Relaxed structures: Ni2GaSb

Films of Ni2GaSb with (100) faces were cut to different thicknesses. Each has the bulk's composition, and bare surfaces. Indices refer to the conventional cell of the ordered crystal (Pmn21). The in-plane lattice was held at the bulk's, and all atoms relaxed.

The (100) surface of Ni2GaSb (Pmn21), 3.7 Å film, relaxed in PBEsol (VASP):
8
Lattice="5.5126 0 0 0 5.8338 0 0 0 14.8327" pbc="T T F"
Sb 2.756 2.917 5.919
Ga 0.001 0 6.19
Ni 1.392 1.459 7.417
Ni 4.121 1.458 7.416
Ni 1.392 4.375 7.417
Ni 4.121 4.376 7.416
Ga 5.511 2.917 8.643
Sb 2.757 0 8.914

The (100) surface of Ni2GaSb (Pmn21), 5.5 Å film, relaxed in PBEsol (VASP):
12
Lattice="5.5126 0 0 0 5.8338 0 0 0 16.6654" pbc="T T F"
Sb 2.428 2.407 6.3
Ni 4.328 4.035 6.649
Ni 1.348 4.68 6.629
Ga 5.169 0.487 6.713
Ni 1.342 1.227 8.333
Ni 4.019 1.894 8.333
Ga 0.349 3.398 8.333
Sb 3.027 5.268 8.333
Ga 5.169 0.487 9.953
Ni 4.328 4.035 10.016
Ni 1.348 4.68 10.036
Sb 2.428 2.407 10.365

The (100) surface of Ni2GaSb (Pmn21), 7.3 Å film, relaxed in PBEsol (VASP):
16
Lattice="5.5126 0 0 0 5.8338 0 0 0 18.4981" pbc="T T F"
Sb 2.756 2.287 5.955
Ga 0 0.289 6.812
Ni 1.262 4.09 6.787
Ni 4.251 4.09 6.787
Ni 1.407 1.767 8.061
Ni 4.106 1.766 8.061
Sb 2.756 5.412 8.277
Ga 0 3.634 8.736
Ga 0 0.718 9.762
Sb 2.756 2.495 10.221
Ni 1.407 4.683 10.437
Ni 4.106 4.683 10.437
Ni 1.262 1.173 11.711
Ni 4.251 1.173 11.711
Ga 0 3.206 11.686
Sb 2.756 5.204 12.543
